Trigonal Zn4SSe2Te from first principles

This crystal was modelled from Cd4SSe2Te (P3m1; itself made from CdSe by substitution) by replacing Cd by Zn.

Our DFT code relaxed the cell in PBEsol, with our DFT code's soft PAW datasets, plane waves to 420 eV, Gaussian smearing of 0.02 eV. That geometry also served for the hybrid PBE0 (VASP). A copy was also relaxed with the machine-learned potential SevenNet-0 and r2SCAN (our DFT code).

Computing times, on virtual CPUs of a shared Intel Xeon (Granite Rapids) server
Method | k-points | One run
PBEsol (our DFT code) | 7×7×2 | 61 s on 1 CPU
r2SCAN (our DFT code) | 7×7×2 | 36 s on 1 CPU
PBE0 (VASP) | 4×4×1 | not given
SevenNet-0 | n/a | under 1 s on 1 CPU
One run is the wall time to compute the 8-atom cell from scratch, at fixed geometry with those k-points, plus any analysis of its bands, orbitals and charges, which differs between methods.

Spin-orbit coupling is left out of the properties listed below, though the crystal holds Te. The formation energy's elemental references include the S8 molecule.

The crystal is trigonal (P3m1). Its primitive cell in extended XYZ format, in Å:
8
Lattice="4.0068 0 0 -2.0034 3.47 0 0 0 13.1708" pbc="T T T"
S 0 0 5.884
Se 0 0 12.245
Se 2.003 1.157 8.993
Zn 0 0 3.574
Zn 2.003 1.157 6.541
Zn 0 0 9.799
Zn 2.003 1.157 13.051
Te 2.003 1.157 2.498

Property | Method and value
Band gap (eV) | PBEsol gives 0.35, PBE0 gives 2.12, r2SCAN gives 0.89
Formation energy (eV/atom) | PBEsol gives −0.599, SevenNet-0 gives −0.648, r2SCAN gives −0.768
Volume per atom (Å³) | PBEsol gives 22.89, SevenNet-0 gives 24.21, r2SCAN gives 23.34
Bulk modulus (GPa) | PBEsol gives 62, SevenNet-0 gives 55
Harmonic-mean electron mass (m_e) | PBEsol gives 0.107
Harmonic-mean hole mass (m_e) | PBEsol gives 0.25
Shear modulus (GPa) | PBEsol gives 28, SevenNet-0 gives 19
Debye temperature from elasticity (K) | PBEsol gives 269, SevenNet-0 gives 229

In PBEsol the gap is direct; the valence edge is mainly Te p. The force field Stillinger-Weber disagrees on the bulk modulus, giving 85 GPa.

At 0 K, PBEsol finds no imaginary vibration at the zone centre.